Relaxed structures: Rb2NaFeF6

In Rb2NaFeF6, one Rb atom in 8 was replaced by K or Ba. All runs used one cell of 40 atoms, in which the atoms and the lattice relaxed.

Rb2NaFeF6 (Fm-3m), spin-polarized, relaxed in r2SCAN (VASP):
{"group": "Fm-3m", "cell": {"a": 8.422}, "sites": [["F", "24e", 0, 0, 0.2309], ["Fe", "4a", 0, 0, 0], ["Na", "4b", 0, 0, 0.5], ["Rb", "8c", 0.25, 0.25, 0.25]]}

K substituting for Rb in Rb2NaFeF6 (Fm-3m), 1 in 8, spin-polarized, relaxed in r2SCAN (VASP):
{"group": "P-43m", "cell": {"a": 8.402}, "sites": [["F", "12i", 0.0176, 0.2476, 0.7524], ["F", "12i", 0.2491, 0.2491, 0.52], ["Fe", "4e", 0.2484, 0.2484, 0.7516], ["K", "1a", 0, 0, 0], ["Na", "4e", 0.2502, 0.2502, 0.2502], ["Rb", "1b", 0.5, 0.5, 0.5], ["Rb", "3c", 0, 0.5, 0.5], ["Rb", "3d", 0, 0, 0.5]]}

K substituting for Rb in Rb2NaFeF6 (Fm-3m), 1 in 8, spin-polarized, relaxed in PBE (VASP):
{"group": "P-43m", "cell": {"a": 8.595}, "sites": [["F", "12i", 0.0197, 0.248, 0.752], ["F", "12i", 0.2492, 0.2492, 0.5215], ["Fe", "4e", 0.2488, 0.2488, 0.7512], ["K", "1a", 0, 0, 0], ["Na", "4e", 0.2499, 0.2499, 0.2499], ["Rb", "1b", 0.5, 0.5, 0.5], ["Rb", "3c", 0, 0.5, 0.5], ["Rb", "3d", 0, 0, 0.5]]}

Ba substituting for Rb in Rb2NaFeF6 (Fm-3m), 1 in 8, spin-polarized, relaxed in r2SCAN (VASP):
{"group": "P-43m", "cell": {"a": 8.421}, "sites": [["Ba", "1a", 0, 0, 0], ["F", "12i", 0.0133, 0.2399, 0.7601], ["F", "12i", 0.2472, 0.2472, 0.5195], ["Fe", "4e", 0.2483, 0.2483, 0.7517], ["Na", "4e", 0.2537, 0.2537, 0.2537], ["Rb", "1b", 0.5, 0.5, 0.5], ["Rb", "3c", 0, 0.5, 0.5], ["Rb", "3d", 0, 0, 0.5]]}

Ba substituting for Rb in Rb2NaFeF6 (Fm-3m), 1 in 8, spin-polarized, relaxed in PBE (VASP):
{"group": "P-43m", "cell": {"a": 8.598}, "sites": [["Ba", "1a", 0, 0, 0], ["F", "12i", 0.0144, 0.2388, 0.7612], ["F", "12i", 0.2467, 0.2467, 0.5216], ["Fe", "4e", 0.2478, 0.2478, 0.7522], ["Na", "4e", 0.2533, 0.2533, 0.2533], ["Rb", "1b", 0.5, 0.5, 0.5], ["Rb", "3c", 0, 0.5, 0.5], ["Rb", "3d", 0, 0, 0.5]]}
